Relaxed structures: Sn

The crystal structure of Sn was changed from diamond to Ia-3 or R-3. The composition was held, and the atoms and the lattice relaxed within each structure's symmetry.

Sn (Ia-3), relaxed in WC (SIESTA):
{"group": "Ia-3", "cell": {"a": 7.997}, "sites": [["Sn", "16c", 0.1465, 0.1465, 0.1465]]}

Sn (R-3), relaxed in WC (SIESTA):
{"group": "R-3", "cell": {"a": 11.375, "c": 6.584}, "sites": [["Sn", "6c", 0, 0, 0.2783], ["Sn", "18f", 0.0473, 0.2689, 0.2025]]}
